Relaxed structures: Zr4TiZn

One point defect at a time was put into Zr4TiZn: Ti-on-Zn antisite; Zr vacancy (site 1 of 2). The perfect cell has 36 atoms. Its lattice was held, and the atoms relaxed.

Zr4TiZn (Cmmm), relaxed in r2SCAN+rVV10:
{"group": "Cmmm", "cell": {"a": 4.363, "b": 12.95, "c": 4.322}, "sites": [["Ti", "2a", 0, 0, 0], ["Zn", "2c", 0, 0.5, 0.5], ["Zr", "4i", 0, 0.3419, 0], ["Zr", "4j", 0, 0.1596, 0.5]]}

A neutral Ti-on-Zn antisite in Zr4TiZn (Cmmm), 36-atom cell, relaxed in r2SCAN:
{"group": "Cmmm", "cell": {"a": 12.972, "b": 13.152, "c": 8.683}, "sites": [["Ti", "2c", 0, 0.5, 0.5], ["Ti", "4k", 0, 0, 0.262], ["Ti", "8n", 0, 0.3381, 0.2674], ["Zn", "2b", 0, 0.5, 0], ["Zn", "4i", 0, 0.1653, 0], ["Zn", "4j", 0, 0.1626, 0.5], ["Zr", "4g", 0.1575, 0, 0], ["Zr", "4h", 0.1663, 0, 0.5], ["Zr", "8o", 0.1565, 0.5, 0.2436], ["Zr", "8p", 0.158, 0.3326, 0], ["Zr", "8q", 0.1606, 0.3292, 0.5], ["Zr", "16r", 0.1573, 0.1659, 0.247]]}

A neutral Ti-on-Zn antisite in Zr4TiZn (Cmmm), 36-atom cell, relaxed in PBEsol:
{"group": "Cmmm", "cell": {"a": 12.933, "b": 12.935, "c": 8.497}, "sites": [["Ti", "2c", 0, 0.5, 0.5], ["Ti", "4k", 0, 0, 0.2599], ["Ti", "8n", 0, 0.3371, 0.2653], ["Zn", "2b", 0, 0.5, 0], ["Zn", "4i", 0, 0.1656, 0], ["Zn", "4j", 0, 0.1626, 0.5], ["Zr", "4g", 0.1576, 0, 0], ["Zr", "4h", 0.1661, 0, 0.5], ["Zr", "8o", 0.1565, 0.5, 0.2447], ["Zr", "8p", 0.1576, 0.3323, 0], ["Zr", "8q", 0.1611, 0.3294, 0.5], ["Zr", "16r", 0.1569, 0.1657, 0.2478]]}

A neutral Ti-on-Zn antisite in Zr4TiZn (Cmmm), 36-atom cell, relaxed in r2SCAN+rVV10:
{"group": "Cmmm", "cell": {"a": 12.95, "b": 13.09, "c": 8.643}, "sites": [["Ti", "2c", 0, 0.5, 0.5], ["Ti", "4k", 0, 0, 0.262], ["Ti", "8n", 0, 0.3378, 0.267], ["Zn", "2b", 0, 0.5, 0], ["Zn", "4i", 0, 0.1653, 0], ["Zn", "4j", 0, 0.1626, 0.5], ["Zr", "4g", 0.1574, 0, 0], ["Zr", "4h", 0.1664, 0, 0.5], ["Zr", "8o", 0.1565, 0.5, 0.2436], ["Zr", "8p", 0.1578, 0.3325, 0], ["Zr", "8q", 0.1607, 0.3291, 0.5], ["Zr", "16r", 0.1571, 0.1659, 0.2471]]}

A neutral Zr vacancy (site 1 of 2) in Zr4TiZn (Cmmm), 36-atom cell, relaxed in r2SCAN:
{"group": "Amm2", "cell": {"a": 8.683, "b": 13.152, "c": 12.972}, "sites": [["Ti", "2a", 0, 0, 0.3278], ["Ti", "2b", 0.5, 0, 0.327], ["Ti", "4d", 0, 0.1842, 0.8408], ["Ti", "4e", 0.5, 0.1658, 0.834], ["Zn", "4c", 0.2606, 0, 0.8449], ["Zn", "8f", 0.2496, 0.169, 0.3278], ["Zr", "2a", 0, 0, 0.9875], ["Zr", "2b", 0.5, 0, 0.0026], ["Zr", "2b", 0.5, 0, 0.6784], ["Zr", "4c", 0.2499, 0, 0.1695], ["Zr", "4c", 0.2706, 0, 0.4809], ["Zr", "4d", 0, 0.1497, 0.4922], ["Zr", "4d", 0, 0.1725, 0.1698], ["Zr", "4e", 0.5, 0.1667, 0.4961], ["Zr", "4e", 0.5, 0.1774, 0.1736], ["Zr", "8f", 0.2297, 0.1472, 0.678], ["Zr", "8f", 0.2448, 0.1749, 0.9934]]}

A neutral Zr vacancy (site 1 of 2) in Zr4TiZn (Cmmm), 36-atom cell, relaxed in PBEsol:
{"group": "Amm2", "cell": {"a": 8.497, "b": 12.935, "c": 12.933}, "sites": [["Ti", "2a", 0, 0, 0.3279], ["Ti", "2b", 0.5, 0, 0.3278], ["Ti", "4d", 0, 0.1709, 0.8388], ["Ti", "4e", 0.5, 0.1636, 0.8343], ["Zn", "4c", 0.2542, 0, 0.843], ["Zn", "8f", 0.2507, 0.171, 0.3287], ["Zr", "2a", 0, 0, 0.9968], ["Zr", "2b", 0.5, 0, 0.0004], ["Zr", "2b", 0.5, 0, 0.6767], ["Zr", "4c", 0.2536, 0, 0.1725], ["Zr", "4c", 0.2633, 0, 0.482], ["Zr", "4d", 0, 0.1562, 0.4885], ["Zr", "4d", 0, 0.1727, 0.1746], ["Zr", "4e", 0.5, 0.1658, 0.4932], ["Zr", "4e", 0.5, 0.1789, 0.1739], ["Zr", "8f", 0.2298, 0.1483, 0.6751], ["Zr", "8f", 0.2469, 0.1733, 0.9944]]}

A neutral Zr vacancy (site 1 of 2) in Zr4TiZn (Cmmm), 36-atom cell, relaxed in r2SCAN+rVV10:
{"group": "Amm2", "cell": {"a": 8.643, "b": 13.09, "c": 12.95}, "sites": [["Ti", "2a", 0, 0, 0.3277], ["Ti", "2b", 0.5, 0, 0.3267], ["Ti", "4d", 0, 0.1836, 0.8409], ["Ti", "4e", 0.5, 0.1661, 0.8341], ["Zn", "4c", 0.2604, 0, 0.8452], ["Zn", "8f", 0.2498, 0.1691, 0.3277], ["Zr", "2a", 0, 0, 0.9873], ["Zr", "2b", 0.5, 0, 0.0021], ["Zr", "2b", 0.5, 0, 0.6786], ["Zr", "4c", 0.2504, 0, 0.1696], ["Zr", "4c", 0.2711, 0, 0.4807], ["Zr", "4d", 0, 0.1491, 0.492], ["Zr", "4d", 0, 0.1725, 0.1701], ["Zr", "4e", 0.5, 0.1667, 0.4958], ["Zr", "4e", 0.5, 0.178, 0.1737], ["Zr", "8f", 0.228, 0.1462, 0.6781], ["Zr", "8f", 0.2449, 0.175, 0.9935]]}
